Relaxed structures: Co4PdNi

Films of Co4PdNi with (11-20) faces were cut to different thicknesses. Each has the bulk's composition, and bare surfaces. The in-plane lattice was held at the bulk's, and all atoms relaxed.

Co4PdNi (P-6m2), spin-polarized, relaxed in PBEsol:
{"group": "P-6m2", "cell": {"a": 2.534, "c": 12.137}, "sites": [["Co", "2g", 0, 0, 0.1807], ["Co", "2h", "1/3", "2/3", 0.3371], ["Ni", "1b", 0, 0, 0.5], ["Pd", "1c", "1/3", "2/3", 0]]}

The (11-20) surface of Co4PdNi (P-6m2), 3.8 Å film, spin-polarized, relaxed in PBEsol:
18
Lattice="12.1369 0 0 0 4.3893 0 0 0 15.5342" pbc="T T F"
Pd 0 3.671 6.338
Co 2.157 0.665 6.636
Ni 6.068 0.673 6.639
Co 9.98 0.665 6.636
Co 4.061 3.737 6.644
Co 8.076 3.737 6.644
Pd 0 1.489 7.767
Co 4.058 1.543 7.767
Co 8.079 1.543 7.767
Ni 6.068 2.845 7.767
Co 2.109 2.895 7.767
Co 10.028 2.895 7.767
Co 2.157 0.665 8.898
Ni 6.068 0.673 8.895
Co 9.98 0.665 8.898
Co 4.061 3.737 8.89
Co 8.076 3.737 8.89
Pd 0 3.671 9.196

The (11-20) surface of Co4PdNi (P-6m2), 3.8 Å film, spin-polarized, relaxed in r2SCAN:
18
Lattice="12.2431 0 0 0 4.4222 0 0 0 15.5342" pbc="T T F"
Pd 0 3.658 6.314
Co 2.147 0.636 6.602
Co 10.097 0.636 6.602
Ni 6.122 0.744 6.629
Co 4.118 3.794 6.637
Co 8.126 3.794 6.637
Pd 0 1.459 7.767
Co 4.073 1.541 7.767
Co 8.17 1.541 7.767
Co 2.149 2.91 7.767
Ni 6.122 2.913 7.767
Co 10.094 2.91 7.767
Co 2.147 0.636 8.933
Co 10.097 0.636 8.933
Ni 6.122 0.744 8.906
Co 4.118 3.794 8.897
Co 8.126 3.794 8.897
Pd 0 3.658 9.221

The (11-20) surface of Co4PdNi (P-6m2), 5.1 Å film, spin-polarized, relaxed in PBEsol:
24
Lattice="12.1369 0 0 0 4.3893 0 0 0 16.8013" pbc="T T F"
Pd 0 3.67 6.27
Co 2.152 0.647 6.702
Co 9.985 0.647 6.702
Ni 6.068 0.677 6.698
Co 4.079 3.754 6.715
Co 8.058 3.754 6.715
Pd 0 1.474 7.697
Co 4.061 1.522 7.747
Co 8.076 1.522 7.747
Co 2.121 2.9 7.725
Ni 6.068 2.868 7.748
Co 10.016 2.9 7.725
Co 2.121 0.706 9.076
Ni 6.068 0.673 9.053
Co 10.016 0.706 9.076
Pd 0 3.669 9.104
Co 4.061 3.717 9.054
Co 8.076 3.717 9.054
Co 4.079 1.559 10.086
Co 8.058 1.559 10.086
Co 2.152 2.842 10.099
Co 9.985 2.842 10.099
Ni 6.068 2.871 10.103
Pd 0 1.475 10.531

The (11-20) surface of Co4PdNi (P-6m2), 5.1 Å film, spin-polarized, relaxed in r2SCAN:
24
Lattice="12.2431 0 0 0 4.4222 0 0 0 16.8013" pbc="T T F"
Pd 0 3.703 6.245
Co 2.147 0.647 6.669
Co 10.096 0.647 6.669
Ni 6.122 0.694 6.696
Co 4.131 3.766 6.692
Co 8.112 3.766 6.692
Pd 0 1.506 7.699
Co 4.085 1.52 7.725
Co 8.158 1.52 7.725
Co 2.152 2.936 7.708
Ni 6.122 2.892 7.737
Co 10.091 2.936 7.708
Co 2.152 0.725 9.094
Ni 6.122 0.681 9.065
Co 10.091 0.725 9.094
Pd 0 3.717 9.103
Co 4.085 3.731 9.076
Co 8.158 3.731 9.076
Co 4.131 1.555 10.109
Co 8.112 1.555 10.109
Co 2.147 2.858 10.132
Ni 6.122 2.905 10.105
Co 10.096 2.858 10.132
Pd 0 1.492 10.556

The (11-20) surface of Co4PdNi (P-6m2), 6.3 Å film, spin-polarized, relaxed in PBEsol:
30
Lattice="12.1369 0 0 0 4.3893 0 0 0 18.0684" pbc="T T F"
Pd 0 3.672 6.243
Co 2.171 0.666 6.677
Ni 6.068 0.7 6.706
Co 9.966 0.666 6.677
Co 4.094 3.719 6.698
Co 8.043 3.719 6.698
Pd 0 1.482 7.627
Co 2.145 2.913 7.749
Co 9.991 2.913 7.749
Co 4.062 1.502 7.78
Co 8.075 1.502 7.78
Ni 6.068 2.871 7.8
Co 2.142 0.746 9.034
Ni 6.068 0.703 9.034
Co 9.995 0.746 9.034
Pd 0 3.668 9.034
Co 4.05 3.663 9.034
Co 8.087 3.663 9.034
Co 4.062 1.502 10.288
Co 8.075 1.502 10.288
Co 2.145 2.913 10.32
Ni 6.068 2.871 10.268
Co 9.991 2.913 10.32
Pd 0 1.482 10.442
Co 2.171 0.666 11.392
Ni 6.068 0.7 11.363
Co 9.966 0.666 11.392
Co 4.094 3.719 11.37
Co 8.043 3.719 11.37
Pd 0 3.672 11.825

The (11-20) surface of Co4PdNi (P-6m2), 6.3 Å film, spin-polarized, relaxed in r2SCAN:
30
Lattice="12.2431 0 0 0 4.4222 0 0 0 18.0684" pbc="T T F"
Pd 0 3.705 6.205
Co 2.158 0.649 6.653
Co 10.085 0.649 6.653
Ni 6.122 0.746 6.693
Co 4.165 3.746 6.687
Co 8.078 3.746 6.687
Pd 0 1.508 7.619
Co 2.182 2.933 7.744
Co 10.062 2.933 7.744
Co 4.091 1.499 7.776
Co 8.152 1.499 7.776
Ni 6.122 2.905 7.808
Co 2.156 0.731 9.034
Ni 6.122 0.727 9.034
Co 10.087 0.731 9.034
Pd 0 3.706 9.034
Co 4.088 3.703 9.034
Co 8.155 3.703 9.034
Co 4.091 1.499 10.293
Co 8.152 1.499 10.293
Co 2.182 2.933 10.324
Ni 6.122 2.905 10.261
Co 10.062 2.933 10.324
Pd 0 1.508 10.449
Co 2.158 0.649 11.415
Co 10.085 0.649 11.415
Ni 6.122 0.746 11.376
Co 4.165 3.746 11.381
Co 8.078 3.746 11.381
Pd 0 3.705 11.863

The (11-20) surface of Co4PdNi (P-6m2), 7.6 Å film, spin-polarized, relaxed in PBEsol:
36
Lattice="12.1369 0 0 0 4.3893 0 0 0 19.3355" pbc="T T F"
Pd 0 3.678 6.185
Co 2.173 0.665 6.694
Ni 6.068 0.69 6.729
Co 9.964 0.665 6.694
Co 4.103 3.718 6.727
Co 8.034 3.718 6.727
Pd 0 1.49 7.595
Co 2.147 2.917 7.732
Co 9.99 2.917 7.732
Co 4.064 1.496 7.79
Co 8.073 1.496 7.79
Ni 6.068 2.86 7.841
Pd 0 3.672 8.96
Co 2.146 0.74 9.057
Ni 6.068 0.708 9.068
Co 9.991 0.74 9.057
Co 4.054 3.666 9.066
Co 8.083 3.666 9.066
Co 4.054 1.472 10.27
Co 8.083 1.472 10.27
Co 2.146 2.935 10.279
Ni 6.068 2.903 10.268
Co 9.991 2.935 10.279
Pd 0 1.478 10.376
Ni 6.068 0.665 11.495
Co 4.064 3.69 11.545
Co 8.073 3.69 11.545
Co 2.147 0.723 11.603
Co 9.99 0.723 11.603
Pd 0 3.685 11.74
Co 4.103 1.523 12.608
Co 8.034 1.523 12.608
Co 2.173 2.86 12.642
Ni 6.068 2.885 12.606
Co 9.964 2.86 12.642
Pd 0 1.484 13.15

The (11-20) surface of Co4PdNi (P-6m2), 7.6 Å film, spin-polarized, relaxed in r2SCAN:
36
Lattice="12.2431 0 0 0 4.4222 0 0 0 19.3355" pbc="T T F"
Pd 0 3.706 6.14
Co 2.159 0.638 6.663
Co 10.085 0.638 6.663
Ni 6.122 0.759 6.706
Co 4.174 3.753 6.715
Co 8.069 3.753 6.715
Pd 0 1.514 7.584
Co 2.179 2.928 7.723
Co 10.064 2.928 7.723
Co 4.087 1.491 7.778
Co 8.157 1.491 7.778
Ni 6.122 2.906 7.848
Pd 0 3.704 8.945
Ni 6.122 0.746 9.043
Co 2.16 0.733 9.06
Co 10.083 0.733 9.06
Co 4.087 3.69 9.07
Co 8.156 3.69 9.07
Co 4.087 1.479 10.265
Co 8.156 1.479 10.265
Co 2.16 2.944 10.275
Co 10.083 2.944 10.275
Ni 6.122 2.957 10.292
Pd 0 1.493 10.39
Ni 6.122 0.695 11.487
Co 2.179 0.717 11.613
Co 10.064 0.717 11.613
Co 4.087 3.702 11.558
Co 8.157 3.702 11.558
Pd 0 3.725 11.751
Co 4.174 1.542 12.62
Co 8.069 1.542 12.62
Ni 6.122 2.97 12.63
Co 2.159 2.849 12.672
Co 10.085 2.849 12.672
Pd 0 1.495 13.195
